PdNi5 (C2/m)

The starting structure is that of Ni (Fm-3m), with 1/6 of the Ni replaced by Pd in one ordered arrangement.

PBE: plane-wave DFT (VASP), gave the structure
PET-OMat-S: machine-learned potential, relaxed for itself

Computing times, on virtual CPUs of a shared server
Method | k-points | One run
PBE (VASP) | 15×10×15 | 3.8 min on 16 CPUs
PET-OMat-S | n/a | under 1 s on 1 CPU
One run is the wall time to compute the 6-atom cell from scratch, at fixed geometry with those k-points, plus any analysis of its bands, orbitals and charges, which differs between methods.

The density of states is a broadened average over interpolated bands, and can be 20% or more from the value at the Fermi level itself. The spins were started parallel, and another order may lie lower.

Formation energy (eV/atom): PBE gives 0.039, PET-OMat-S gives 0.037
Spin moment per atom (μB): PBE gives 0.60
Volume per atom (Å³): PBE gives 11.74, PET-OMat-S gives 11.63
Bulk modulus (GPa): PET-OMat-S gives 194
Density of states at E_F (states/eV per atom): PBE gives 1.69

It has no band gap in PBE, and the states at the Fermi level are mainly Ni d.

At 0 K, PET-OMat-S finds no imaginary vibration in a supercell of 48 atoms. In PBE it is unstable against its elements.

The crystal is monoclinic (C2/m). Its primitive cell in POSCAR format:
PdNi5
1.0
0 2.58 0
-1.4815 0 4.1389
6.604 -1.29 -0.0221
Ni Pd
5 1
Direct
0.3306 0.1688 0.6613
0.8287 0.6585 0.6574
0 0.5 0
0.1713 0.3415 0.3426
0.6694 0.8312 0.3387
0.5 0 0